Monoclinic LaZrNbN3 from first principles

The starting structure is a calculated one from the Alexandria database (agm005040326).

We optimised the atoms and lattice with plane-wave r2SCAN in our DFT code, keeping the symmetry. We then ran the hybrid HSE06 (our DFT code) on the result. For comparison we relaxed it with PBEsol (our DFT code) and the machine-learned potential PET-OMAD-S.

Computing times, on virtual CPUs of a shared AMD EPYC server
Method | k-points | One run
r2SCAN (our DFT code) | 6×10×4 | 90 s on 1 CPU
r2SCAN (VASP) | 6×10×4 | not given
PBEsol (our DFT code) | 6×10×4 | 65 s on 1 CPU
r2SCAN+SOC (our DFT code) | 6×10×4 | 2 min on 2 CPUs
mBEEF (VASP) | 6×10×4 | not given
HSE06 (our DFT code) | 6×10×4 | 60 s on 6 CPUs
PET-OMAD-S | n/a | under 1 s on 1 CPU
One run is the wall time to compute the 12-atom cell from scratch, at fixed geometry with those k-points, plus any analysis of its bands, orbitals and charges, which differs between methods.

HSE06 tends to make a metal's bands too wide and its moments too large, so a GGA is often nearer to measurement. The density of states is a broadened average over interpolated bands, and can be 20% or more from the value at the Fermi level itself.

Monoclinic, P21/m (No. 11), with a = 5.786 Å, b = 3.331 Å, c = 8.584 Å, β = 103.3°
N 2e (0.066, 3/4, 0.654), 2e (0.467, 1/4, 0.349), 2e (0.264, 1/4, 0.984)
Zr 2e (0.268, 1/4, 0.550)
Nb 2e (0.620, 1/4, 0.136)
La 2e (0.144, 3/4, 0.192)

Formation energy (eV/atom): r2SCAN gives −1.615, PBEsol gives −1.587, PET-OMAD-S gives −1.521
Volume per atom (Å³): r2SCAN gives 13.42, PBEsol gives 13.09, PET-OMAD-S gives 13.13
Bulk modulus (GPa): PBEsol gives 223, PET-OMAD-S gives 195
Density of states within 0.4 eV of E_F (states/eV per atom): r2SCAN gives 0.32, HSE06 gives 0.25, PBEsol gives 0.34
Shear modulus (GPa): PBEsol gives 122, PET-OMAD-S gives 111
Debye temperature from elasticity (K): PBEsol gives 559, PET-OMAD-S gives 534
Highest phonon at Γ (cm⁻¹): PBEsol gives 606, PET-OMAD-S gives 585

It has no band gap in r2SCAN. It has none in HSE06 either.

At 0 K, PBEsol finds no imaginary vibration at the zone centre.